Relaxed structures: ZnSnO3

Hydrostatic pressure was applied to ZnSnO3. The atoms and the lattice relaxed at each pressure.

ZnSnO3 (R32), at 10 GPa, relaxed in PBEsol (VASP):
{"group": "R32", "cell": {"a": 5.202, "c": 13.892}, "sites": [["O", "9d", 0, 0.6977, 0], ["O", "9e", 0, 0.296, 0.5], ["Sn", "6c", 0, 0, 0.3954], ["Zn", "6c", 0, 0, 0.1124]]}

ZnSnO3 (R32), at 15 GPa, relaxed in PBEsol (VASP):
{"group": "R32", "cell": {"a": 5.172, "c": 13.74}, "sites": [["O", "9d", 0, 0.6993, 0], ["O", "9e", 0, 0.2965, 0.5], ["Sn", "6c", 0, 0, 0.3949], ["Zn", "6c", 0, 0, 0.1127]]}
